Relaxed structures: PrCrO4

Films of PrCrO4 with (100) faces were cut to different thicknesses. Each has the bulk's composition, and bare surfaces. The in-plane lattice was held at the bulk's, and all atoms relaxed.

The (100) surface of PrCrO4 (I41/amd), 3.6 Å film, spin-polarized, relaxed in PBEsol:
12
Lattice="7.2186 0 0 0 6.3094 0 0 0 15.6099" pbc="T T F"
O 3.609 5.186 6.555
O 0 5.855 6.555
Cr 3.609 0.003 7.805
O 2.323 1.153 7.805
O 4.895 1.153 7.805
Pr 0 1.435 7.805
Pr 3.609 3.297 7.805
O 1.286 3.579 7.805
O 5.933 3.579 7.805
Cr 0 4.729 7.805
O 3.609 5.186 9.055
O 0 5.855 9.055

The (100) surface of PrCrO4 (I41/amd), 7.2 Å film, spin-polarized, relaxed in PBEsol:
24
Lattice="7.2186 0 0 0 6.3094 0 0 0 19.2192" pbc="T T F"
O 3.609 5.139 6.558
O 0 5.903 6.558
O 2.311 1.115 7.71
O 4.907 1.115 7.71
O 1.298 3.617 7.71
O 5.92 3.617 7.71
Cr 0 4.745 7.737
Cr 3.609 6.297 7.737
Pr 0 1.551 7.884
Pr 3.609 3.181 7.884
O 3.609 5.244 9.116
O 0 5.797 9.116
O 0 2.089 10.103
O 3.609 2.643 10.103
Pr 0 0.026 11.335
Pr 3.609 4.706 11.335
O 2.311 0.462 11.509
O 4.907 0.462 11.509
Cr 3.609 1.59 11.482
Cr 0 3.142 11.482
O 1.298 4.27 11.509
O 5.92 4.27 11.509
O 0 1.984 12.661
O 3.609 2.748 12.661

The (100) surface of PrCrO4 (I41/amd), 10.8 Å film, spin-polarized, relaxed in PBEsol:
36
Lattice="7.2186 0 0 0 6.3094 0 0 0 22.8285" pbc="T T F"
O 3.609 5.155 6.55
O 0 5.887 6.55
Cr 3.609 0.001 7.73
O 2.314 1.125 7.699
O 4.905 1.125 7.699
O 1.295 3.607 7.699
O 5.923 3.607 7.699
Cr 0 4.732 7.73
Pr 0 1.528 7.886
Pr 3.609 3.204 7.886
O 3.609 5.272 9.096
O 0 5.769 9.096
O 0 2.024 10.1
O 3.609 2.708 10.1
O 2.299 0.497 11.414
O 4.919 0.497 11.414
Cr 3.609 1.595 11.414
Cr 0 3.137 11.414
O 1.31 4.235 11.414
O 5.908 4.235 11.414
Pr 3.609 4.774 11.414
Pr 0 6.268 11.414
O 0 2.024 12.728
O 3.609 2.708 12.728
O 3.609 5.272 13.732
O 0 5.769 13.732
Pr 0 1.528 14.943
Pr 3.609 3.204 14.943
Cr 3.609 0.001 15.098
O 2.314 1.125 15.13
O 4.905 1.125 15.13
O 1.295 3.607 15.13
O 5.923 3.607 15.13
Cr 0 4.732 15.098
O 3.609 5.155 16.279
O 0 5.887 16.279
